Relaxed structures: ZrGe3

The outermost plane of Zr on both faces of a (001) film of ZrGe3 was replaced by Sc, Y or Hf. The film has 20 atoms in its cell. They relaxed, at the in-plane lattice that an earlier step gave it.

A (001) film of ZrGe3, about 10 Å thick, relaxed in PBEsol:
20
Lattice="9.9339 -0.0013 0 -0.7434 3.7717 0 0 0 20.6411" pbc="T T F"
Ge 9 1.774 6.415
Ge 3.095 2.569 6.418
Ge 5.597 3.062 6.432
Zr 1.468 0.289 6.683
Ge 5.984 1.179 8.247
Ge 3.57 0.704 8.375
Zr 7.657 3.468 8.359
Ge 0.434 2.045 8.494
Zr 1.555 0.306 10.321
Ge 8.596 1.694 10.321
Ge 3.192 2.588 10.321
Ge 5.635 3.07 10.321
Ge 0.434 2.045 12.147
Ge 3.57 0.704 12.266
Zr 7.657 3.468 12.282
Ge 5.984 1.179 12.394
Zr 1.468 0.289 13.958
Ge 9 1.774 14.226
Ge 3.095 2.569 14.224
Ge 5.597 3.062 14.209

A (001) film of ZrGe3, about 10 Å thick, relaxed in r2SCAN:
20
Lattice="9.9339 -0.0013 0 -0.7434 3.7717 0 0 0 20.6411" pbc="T T F"
Ge 9.021 1.778 6.392
Ge 3.11 2.572 6.382
Ge 5.58 3.059 6.368
Zr 1.475 0.291 6.653
Ge 5.969 1.176 8.188
Zr 7.632 3.463 8.325
Ge 3.582 0.706 8.357
Ge 0.411 2.04 8.486
Zr 1.576 0.311 10.321
Ge 8.609 1.697 10.321
Ge 3.213 2.592 10.321
Ge 5.632 3.069 10.321
Ge 0.411 2.04 12.155
Ge 3.582 0.706 12.284
Zr 7.632 3.463 12.316
Ge 5.969 1.176 12.453
Zr 1.475 0.291 13.988
Ge 9.021 1.778 14.249
Ge 3.11 2.572 14.259
Ge 5.58 3.059 14.273

A (001) film of ZrGe3, about 10 Å thick, with Sc for the outermost Zr, relaxed in PBEsol:
20
Lattice="9.9339 -0.0013 0 -0.7434 3.7717 0 0 0 20.8214" pbc="T T F"
Ge 8.972 1.768 6.511
Ge 3.109 2.572 6.546
Ge 5.614 3.066 6.58
Sc 1.437 0.283 6.663
Ge 3.547 0.699 8.408
Ge 5.991 1.181 8.395
Ge 0.45 2.048 8.532
Zr 7.666 3.47 8.476
Zr 1.546 0.305 10.411
Ge 8.669 1.708 10.411
Ge 3.176 2.585 10.411
Ge 5.626 3.068 10.411
Ge 0.45 2.048 12.29
Zr 7.666 3.47 12.346
Ge 3.547 0.699 12.413
Ge 5.991 1.181 12.427
Sc 1.437 0.283 14.158
Ge 5.614 3.066 14.242
Ge 8.972 1.768 14.311
Ge 3.109 2.572 14.275

A (001) film of ZrGe3, about 10 Å thick, with Sc for the outermost Zr, relaxed in r2SCAN:
20
Lattice="9.9339 -0.0013 0 -0.7434 3.7717 0 0 0 20.8214" pbc="T T F"
Ge 9 1.774 6.481
Ge 3.128 2.576 6.51
Ge 5.599 3.063 6.523
Sc 1.453 0.286 6.623
Ge 3.557 0.701 8.381
Ge 5.971 1.177 8.35
Zr 7.642 3.465 8.445
Ge 0.422 2.042 8.522
Zr 1.568 0.309 10.411
Ge 8.673 1.709 10.411
Ge 3.191 2.588 10.411
Ge 5.612 3.065 10.411
Ge 0.422 2.042 12.3
Ge 3.557 0.701 12.44
Zr 7.642 3.465 12.376
Ge 5.971 1.177 12.471
Sc 1.453 0.286 14.198
Ge 9 1.774 14.341
Ge 3.128 2.576 14.312
Ge 5.599 3.063 14.298

A (001) film of ZrGe3, about 10 Å thick, with Y for the outermost Zr, relaxed in PBEsol:
20
Lattice="9.9339 -0.0013 0 -0.7434 3.7717 0 0 0 20.8214" pbc="T T F"
Y 1.418 0.279 6.465
Ge 8.821 1.739 6.534
Ge 5.709 3.084 6.537
Ge 3.226 2.595 6.55
Ge 3.553 0.7 8.403
Ge 5.994 1.181 8.385
Ge 0.422 2.042 8.513
Zr 7.653 3.467 8.52
Zr 1.535 0.303 10.411
Ge 8.68 1.711 10.411
Ge 3.169 2.584 10.411
Ge 5.612 3.065 10.411
Ge 0.422 2.042 12.308
Zr 7.653 3.467 12.302
Ge 3.553 0.7 12.419
Ge 5.994 1.181 12.437
Ge 8.821 1.739 14.287
Ge 3.226 2.595 14.271
Ge 5.709 3.084 14.285
Y 1.418 0.279 14.357

A (001) film of ZrGe3, about 10 Å thick, with Y for the outermost Zr, relaxed in r2SCAN:
20
Lattice="9.9339 -0.0013 0 -0.7434 3.7717 0 0 0 20.8214" pbc="T T F"
Y 1.433 0.282 6.416
Ge 8.851 1.744 6.508
Ge 3.239 2.597 6.51
Ge 5.684 3.079 6.499
Ge 3.564 0.702 8.371
Ge 5.975 1.178 8.354
Ge 0.401 2.038 8.502
Zr 7.632 3.463 8.487
Zr 1.56 0.307 10.411
Ge 8.689 1.713 10.411
Ge 3.183 2.587 10.411
Ge 5.599 3.063 10.411
Ge 0.401 2.038 12.319
Zr 7.632 3.463 12.335
Ge 3.564 0.702 12.45
Ge 5.975 1.178 12.467
Ge 8.851 1.744 14.313
Ge 3.239 2.597 14.312
Ge 5.684 3.079 14.323
Y 1.433 0.282 14.405

A (001) film of ZrGe3, about 10 Å thick, with Hf for the outermost Zr, relaxed in PBEsol:
20
Lattice="9.9339 -0.0013 0 -0.7434 3.7717 0 0 0 20.8214" pbc="T T F"
Ge 9.032 1.78 6.494
Ge 3.071 2.564 6.504
Ge 5.58 3.059 6.499
Hf 1.468 0.289 6.803
Ge 5.985 1.18 8.314
Zr 7.658 3.468 8.44
Ge 3.57 0.704 8.471
Ge 0.441 2.046 8.594
Zr 1.558 0.307 10.411
Ge 8.587 1.692 10.411
Ge 3.198 2.589 10.411
Ge 5.637 3.07 10.411
Ge 0.441 2.046 12.227
Ge 3.57 0.704 12.35
Zr 7.658 3.468 12.382
Ge 5.985 1.18 12.507
Hf 1.468 0.289 14.018
Ge 9.032 1.78 14.328
Ge 3.071 2.564 14.317
Ge 5.58 3.059 14.322

A (001) film of ZrGe3, about 10 Å thick, with Hf for the outermost Zr, relaxed in r2SCAN:
20
Lattice="9.9339 -0.0013 0 -0.7434 3.7717 0 0 0 20.8214" pbc="T T F"
Ge 5.56 3.055 6.431
Ge 9.057 1.785 6.473
Ge 3.082 2.567 6.471
Hf 1.477 0.291 6.782
Ge 5.97 1.177 8.248
Zr 7.632 3.463 8.406
Ge 3.583 0.706 8.455
Ge 0.418 2.041 8.588
Zr 1.579 0.311 10.411
Ge 8.597 1.694 10.411
Ge 3.22 2.594 10.411
Ge 5.635 3.07 10.411
Ge 0.418 2.041 12.234
Ge 3.583 0.706 12.366
Zr 7.632 3.463 12.415
Ge 5.97 1.177 12.573
Hf 1.477 0.291 14.04
Ge 9.057 1.785 14.349
Ge 3.082 2.567 14.351
Ge 5.56 3.055 14.391
